Relaxed structures: HfZrN2

Biaxial strain was applied to HfZrN2 in the (11-20) plane. Positive strain is tensile. The atoms and the rest of the lattice relaxed, so that the only stress is the imposed one.

HfZrN2 (P-6m2), -3% biaxial strain in the (11-20) plane, relaxed in PBE (VASP):
{"group": "Amm2", "cell": {"a": 5.305, "b": 3.228, "c": 5.328}, "sites": [["Hf", "2b", 0.5, 0, 0.6671], ["N", "4c", 0.2535, 0, 0.9998], ["Zr", "2a", 0, 0, 0.3332]]}

HfZrN2 (P-6m2), -1.5% biaxial strain in the (11-20) plane, relaxed in PBE (VASP):
{"group": "Amm2", "cell": {"a": 5.387, "b": 3.198, "c": 5.411}, "sites": [["Hf", "2b", 0.5, 0, 0.6672], ["N", "4c", 0.2538, 0, 0.9999], ["Zr", "2a", 0, 0, 0.3329]]}

HfZrN2 (P-6m2), +1.5% biaxial strain in the (11-20) plane, relaxed in PBE (VASP):
{"group": "Amm2", "cell": {"a": 5.551, "b": 3.147, "c": 5.575}, "sites": [["Hf", "2b", 0.5, 0, 0.3348], ["N", "4c", 0.2545, 0, 0.9999], ["Zr", "2a", 0, 0, 0.6654]]}

HfZrN2 (P-6m2), +3% biaxial strain in the (11-20) plane, relaxed in PBE (VASP):
{"group": "Amm2", "cell": {"a": 5.633, "b": 3.124, "c": 5.658}, "sites": [["Hf", "2b", 0.5, 0, 0.3373], ["N", "4c", 0.2549, 0, 0.9997], ["Zr", "2a", 0, 0, 0.6632]]}

HfZrN2 (P-6m2), +3% biaxial strain in the (11-20) plane, other dimensions held, relaxed in PBE (VASP):
{"group": "Amm2", "cell": {"a": 5.633, "b": 3.171, "c": 5.658}, "sites": [["Hf", "2b", 0.5, 0, 0.3365], ["N", "4c", 0.2549, 0, 0.9998], ["Zr", "2a", 0, 0, 0.6639]]}
